Computed properties of SrCa2CuN (P4/mmm)

This crystal was modelled from SrCa2AgN (P4/mmm) by replacing Ag by Cu.

How was it computed?
The geometry is from r2SCAN (our DFT code, 500 eV cutoff) under symmetry constraints. Values from PBEsol (our DFT code) follow a separate relaxation.

Computing times, on virtual CPUs of a shared Intel Xeon server
Method | k-points | One run
r2SCAN (our DFT code) | 8×8×7 | 94 s on 1 CPU
PBEsol (our DFT code) | 8×8×7 | 49 s on 1 CPU
LAK (VASP) | 8×8×7 | not given
MN12-L (VASP) | 8×8×7 | not given
HSE06 (our DFT code) | 7×7×6 | 73 s on 4 CPUs
One run is the wall time to compute the 5-atom cell from scratch, at fixed geometry with those k-points, plus any analysis of its bands, orbitals and charges, which differs between methods.

A machine-learned potential finds that this structure, once disturbed, distorts and gains at least 6 meV per atom. The plasma energy is the unscreened one, from the bands' slopes on the Fermi surface, which was sampled on a fine grid of its own, and not on the k-mesh. It is not the plasmon's energy, which is shifted by transitions between bands. Among metals that have been measured, Drude fits to optical data mostly come within 10% of such values for simple and noble metals. They are up to about 40% lower for transition metals and their compounds, and lower still for strongly correlated ones. The mean over directions is a root mean square. The product ρλ of resistivity and mean free path follows from the Fermi surface alone, which was sampled on a fine grid of its own, and not on the k-mesh. It assumes one mean free path λ for all electrons, and gives neither ρ nor λ by itself. The smaller it is, the less resistivity a thin film's or wire's surfaces add. As a guide to real films it is rough: among metals that have been measured, fits to resistivity against thickness match it for some, and are larger for most, at times tenfold. The mean over directions is a harmonic one.

Where are the atoms?
The crystal is tetragonal (P4/mmm). Its primitive cell in extended XYZ format, in Å:
5
Lattice="4.7987 0 0 0 4.7987 0 0 0 5.2597" pbc="T T T"
N 0 0 2.63
Ca 0 2.399 2.63
Ca 2.399 0 2.63
Sr 0 0 0
Cu 2.399 2.399 0

What does the calculation predict?
Property | r2SCAN | PBEsol
Formation energy (eV/atom) | −0.397 | −0.363
Volume per atom (Å³) | 24.22 | 23.52
Drude plasma energy (mean over directions), in eV | 3.34 | 3.22
Resistivity times mean free path, ρλ (mean over directions), in 10⁻¹⁶ Ω m² | 21.3 | 21.7

It has no band gap in r2SCAN. It has none in HSE06 either.

What is known of its stability?
At 0 K, PBEsol finds no imaginary vibration at the zone centre, though the machine-learned potential PET-OMAD-S finds it unstable, with imaginary vibration in a supercell of 40 atoms (down to 54i cm⁻¹).